Relaxed structures: GeSi5

In GeSi5, one Ge atom in 4 was replaced by N or Ga. All runs used one cell of 24 atoms, in which the atoms and the lattice relaxed.

GeSi5 (Pmn21), relaxed in r2SCAN (our DFT code):
{"group": "Pmn2_1", "cell": {"a": 3.873, "b": 11.627, "c": 5.472}, "sites": [["Ge", "2a", 0, 0.5848, 0.2491], ["Si", "2a", 0, 0.0828, 0.5026], ["Si", "2a", 0, 0.2475, 0.25], ["Si", "2a", 0, 0.4139, 0.4942], ["Si", "2a", 0, 0.7534, 0.5031], ["Si", "2a", 0, 0.9178, 0.251]]}

GeSi5 (Pmn21), relaxed in r2SCAN+rVV10 (our DFT code):
{"group": "Pmn2_1", "cell": {"a": 3.866, "b": 11.606, "c": 5.462}, "sites": [["Ge", "2a", 0, 0.5847, 0.2491], ["Si", "2a", 0, 0.0828, 0.5026], ["Si", "2a", 0, 0.2475, 0.25], ["Si", "2a", 0, 0.414, 0.4942], ["Si", "2a", 0, 0.7533, 0.5031], ["Si", "2a", 0, 0.9177, 0.2509]]}

GeSi5 (Pmn21), relaxed in LDA (CP2K):
{"group": "Pmn2_1", "cell": {"a": 3.833, "b": 11.507, "c": 5.413}, "sites": [["Ge", "2a", 0, 0.5847, 0.2491], ["Si", "2a", 0, 0.0828, 0.5026], ["Si", "2a", 0, 0.2476, 0.2501], ["Si", "2a", 0, 0.4141, 0.4945], ["Si", "2a", 0, 0.7532, 0.5029], ["Si", "2a", 0, 0.9177, 0.251]]}

N substituting for Ge in GeSi5 (Pmn21), 1 in 4, relaxed in r2SCAN (our DFT code):
24
Lattice="-3.8248 -0.0004 -5.324 3.8248 -0.0004 -5.324 0 -11.4224 -0.0009" pbc="T T T"
Si 0 -10.474 -7.925
Si 0 -3.159 -7.885
Si 0 -6.343 -7.839
N 0 -4.741 -6.711
Si 0 -8.441 -6.62
Si 0 -1.087 -6.622
Si -1.679 -4.727 -5.547
Si 1.679 -4.727 -5.547
Si -1.941 -8.556 -5.29
Si 1.941 -8.556 -5.29
Si -1.943 -0.998 -5.283
Si 1.943 -0.998 -5.283
Si -1.925 -10.484 -3.973
Si 1.925 -10.484 -3.973
Ge -1.916 -6.547 -4.003
Ge 1.916 -6.547 -4.003
Si -1.914 -2.963 -4.008
Si 1.914 -2.963 -4.008
Si 0 -10.481 -2.659
Si 0 -6.676 -2.652
Si 0 -2.841 -2.707
Si 0 -8.577 -1.328
Ge 0 -4.742 -1.326
Si 0 -0.966 -1.333

N substituting for Ge in GeSi5 (Pmn21), 1 in 4, relaxed in PBEsol (our DFT code):
24
Lattice="-3.8178 -0.0008 -5.2999 3.8178 -0.0008 -5.2999 0 -11.411 -0.0016" pbc="T T T"
Si 0 -10.464 -7.878
Si 0 -6.327 -7.803
Si 0 -3.166 -7.849
N 0 -4.734 -6.678
Si 0 -8.425 -6.591
Si 0 -1.095 -6.59
Si -1.656 -4.72 -5.539
Si 1.656 -4.72 -5.539
Si -1.939 -8.546 -5.263
Si 1.939 -8.546 -5.263
Si -1.943 -1.002 -5.255
Si 1.943 -1.002 -5.255
Si -1.925 -10.475 -3.954
Si 1.925 -10.475 -3.954
Ge -1.911 -6.53 -3.989
Ge 1.911 -6.53 -3.989
Si -1.911 -2.97 -3.991
Si 1.911 -2.97 -3.991
Si 0 -2.836 -2.696
Si 0 -10.472 -2.649
Si 0 -6.67 -2.637
Si 0 -8.572 -1.323
Ge 0 -4.735 -1.314
Si 0 -0.965 -1.327

N substituting for Ge in GeSi5 (Pmn21), 1 in 4, relaxed in r2SCAN+rVV10 (our DFT code):
24
Lattice="-3.8178 -0.0004 -5.3103 3.8178 -0.0004 -5.3103 0 -11.4071 -0.0008" pbc="T T T"
Si 0 -10.459 -7.902
Si 0 -3.157 -7.865
Si 0 -6.333 -7.82
N 0 -4.735 -6.692
Si 0 -8.427 -6.605
Si 0 -1.087 -6.606
Si -1.671 -4.721 -5.536
Si 1.671 -4.721 -5.536
Si -1.937 -8.543 -5.275
Si 1.937 -8.543 -5.275
Si -1.94 -0.998 -5.269
Si 1.94 -0.998 -5.269
Si -1.922 -10.47 -3.962
Si 1.922 -10.47 -3.962
Ge -1.912 -6.536 -3.994
Ge 1.912 -6.536 -3.994
Si -1.911 -2.962 -3.998
Si 1.911 -2.962 -3.998
Si 0 -10.467 -2.652
Si 0 -2.838 -2.699
Si 0 -6.666 -2.645
Si 0 -8.565 -1.325
Ge 0 -4.736 -1.32
Si 0 -0.965 -1.329

N substituting for Ge in GeSi5 (Pmn21), 1 in 4, relaxed in HSE06 (our DFT code):
24
Lattice="-3.8241 -0.0006 -5.3139 3.8241 -0.0006 -5.3139 0 -11.408 -0.0013" pbc="T T T"
Si 0 -10.461 -7.905
Si 0 -3.164 -7.869
Si 0 -6.325 -7.822
N 0 -4.732 -6.697
Si 0 -8.427 -6.604
Si 0 -1.09 -6.604
Si -1.666 -4.718 -5.552
Si 1.666 -4.718 -5.552
Si -1.942 -8.545 -5.278
Si 1.942 -8.545 -5.278
Si -1.945 -1.001 -5.271
Si 1.945 -1.001 -5.271
Si -1.926 -10.473 -3.964
Si 1.926 -10.473 -3.964
Ge -1.913 -6.532 -3.998
Ge 1.913 -6.532 -3.998
Si -1.912 -2.966 -4.001
Si 1.912 -2.966 -4.001
Si 0 -10.469 -2.655
Si 0 -2.835 -2.703
Si 0 -6.668 -2.644
Si 0 -8.569 -1.325
Ge 0 -4.734 -1.322
Si 0 -0.965 -1.33

N substituting for Ge in GeSi5 (Pmn21), 1 in 4, relaxed in LDA (CP2K):
24
Lattice="-3.7849 -0.0005 -5.2532 3.7849 -0.0005 -5.2532 0 -11.3201 -0.001" pbc="T T T"
Si 0 -10.381 -7.811
Si 0 -3.135 -7.783
Si 0 -6.287 -7.742
N 0 -4.701 -6.618
Si 0 -8.361 -6.534
Si 0 -1.083 -6.534
Si -1.65 -4.686 -5.482
Si 1.65 -4.686 -5.482
Si -1.922 -8.476 -5.217
Si 1.922 -8.476 -5.217
Si -1.925 -0.991 -5.21
Si 1.925 -0.991 -5.21
Ge -1.891 -6.483 -3.953
Ge 1.891 -6.483 -3.953
Si -1.892 -2.943 -3.956
Si 1.892 -2.943 -3.956
Si -1.906 -10.39 -3.919
Si 1.906 -10.39 -3.919
Si 0 -2.817 -2.666
Si 0 -10.386 -2.622
Si 0 -6.611 -2.614
Si 0 -8.497 -1.312
Ge 0 -4.698 -1.303
Si 0 -0.957 -1.315

Ga substituting for Ge in GeSi5 (Pmn21), 1 in 4, relaxed in r2SCAN (our DFT code):
24
Lattice="-3.8713 -0.0005 -5.4982 3.8713 -0.0005 -5.4982 0 -11.5971 -0.0012" pbc="T T T"
Si 0 -10.639 -8.272
Si 0 -2.855 -8.261
Si 0 -6.798 -8.205
Si 0 -8.734 -6.881
Ga 0 -4.812 -6.876
Si 0 -0.951 -6.884
Si -1.93 -8.737 -5.525
Si 1.93 -8.737 -5.525
Si -1.923 -4.799 -5.458
Si 1.923 -4.799 -5.458
Si -1.93 -0.963 -5.521
Si 1.93 -0.963 -5.521
Si -1.935 -10.645 -4.131
Si 1.935 -10.645 -4.131
Ge -1.949 -6.784 -4.116
Ge 1.949 -6.784 -4.116
Si -1.949 -2.868 -4.117
Si 1.949 -2.868 -4.117
Si 0 -10.639 -2.769
Si 0 -2.867 -2.771
Si 0 -6.792 -2.721
Si 0 -8.726 -1.374
Ge 0 -4.815 -1.352
Si 0 -0.958 -1.377

Ga substituting for Ge in GeSi5 (Pmn21), 1 in 4, relaxed in PBEsol (our DFT code):
24
Lattice="-3.8645 -0.0006 -5.488 3.8645 -0.0006 -5.488 0 -11.5756 -0.0013" pbc="T T T"
Si 0 -10.62 -8.259
Si 0 -6.785 -8.184
Si 0 -2.849 -8.244
Si 0 -8.721 -6.869
Ga 0 -4.801 -6.864
Si 0 -0.947 -6.871
Si -1.926 -8.723 -5.516
Si 1.926 -8.723 -5.516
Si -1.926 -0.961 -5.513
Si 1.926 -0.961 -5.513
Si -1.915 -4.788 -5.447
Si 1.915 -4.788 -5.447
Si -1.932 -10.627 -4.124
Si 1.932 -10.627 -4.124
Ge -1.947 -6.773 -4.109
Ge 1.947 -6.773 -4.109
Si -1.947 -2.859 -4.108
Si 1.947 -2.859 -4.108
Si 0 -10.62 -2.765
Si 0 -2.86 -2.768
Si 0 -6.78 -2.714
Si 0 -8.713 -1.371
Si 0 -0.956 -1.374
Ge 0 -4.805 -1.346

Ga substituting for Ge in GeSi5 (Pmn21), 1 in 4, relaxed in r2SCAN+rVV10 (our DFT code):
24
Lattice="-3.8619 -0.0004 -5.4909 3.8619 -0.0004 -5.4909 0 -11.5756 -0.0009" pbc="T T T"
Si 0 -10.619 -8.261
Si 0 -6.785 -8.193
Si 0 -2.85 -8.249
Si 0 -8.717 -6.872
Ga 0 -4.803 -6.869
Si 0 -0.948 -6.874
Si -1.925 -8.72 -5.517
Si 1.925 -8.72 -5.517
Si -1.925 -0.961 -5.514
Si 1.925 -0.961 -5.514
Si -1.917 -4.791 -5.449
Si 1.917 -4.791 -5.449
Si -1.931 -10.625 -4.125
Si 1.931 -10.625 -4.125
Ge -1.945 -6.772 -4.111
Ge 1.945 -6.772 -4.111
Si -1.945 -2.862 -4.111
Si 1.945 -2.862 -4.111
Si 0 -10.619 -2.764
Si 0 -2.862 -2.767
Si 0 -6.779 -2.717
Si 0 -8.71 -1.371
Ge 0 -4.807 -1.351
Si 0 -0.957 -1.375

Ga substituting for Ge in GeSi5 (Pmn21), 1 in 4, relaxed in HSE06 (our DFT code):
24
Lattice="-3.8659 -0.0003 -5.5062 3.8659 -0.0003 -5.5062 0 -11.5979 -0.0008" pbc="T T T"
Si 0 -10.641 -8.287
Si 0 -2.843 -8.277
Si 0 -6.81 -8.216
Si 0 -8.742 -6.889
Ga 0 -4.81 -6.894
Si 0 -0.946 -6.893
Si -1.927 -8.744 -5.534
Si 1.927 -8.744 -5.534
Si -1.923 -4.796 -5.452
Si 1.923 -4.796 -5.452
Si -1.927 -0.96 -5.531
Si 1.927 -0.96 -5.531
Si -1.932 -10.647 -4.137
Si 1.932 -10.647 -4.137
Ge -1.946 -6.79 -4.124
Ge 1.946 -6.79 -4.124
Si -1.946 -2.859 -4.122
Si 1.946 -2.859 -4.122
Si 0 -10.641 -2.773
Si 0 -2.86 -2.776
Si 0 -6.798 -2.72
Si 0 -8.732 -1.375
Ge 0 -4.813 -1.36
Si 0 -0.955 -1.378

Ga substituting for Ge in GeSi5 (Pmn21), 1 in 4, relaxed in LDA (CP2K):
24
Lattice="-3.8292 -0.0003 -5.4433 3.8292 -0.0003 -5.4433 0 -11.4766 -0.0006" pbc="T T T"
Si 0 -10.527 -8.19
Si 0 -2.824 -8.177
Si 0 -6.726 -8.123
Si 0 -8.642 -6.813
Ga 0 -4.76 -6.809
Si 0 -0.938 -6.815
Si -1.908 -8.645 -5.468
Si 1.908 -8.645 -5.468
Si -1.908 -0.953 -5.466
Si 1.908 -0.953 -5.466
Si -1.901 -4.752 -5.402
Si 1.901 -4.752 -5.402
Si -1.914 -10.534 -4.09
Si 1.914 -10.534 -4.09
Ge -1.929 -6.715 -4.074
Ge 1.929 -6.715 -4.074
Si -1.928 -2.837 -4.076
Si 1.928 -2.837 -4.076
Si 0 -10.529 -2.74
Si 0 -6.72 -2.695
Si 0 -2.839 -2.742
Si 0 -8.635 -1.359
Si 0 -0.949 -1.363
Ge 0 -4.767 -1.337
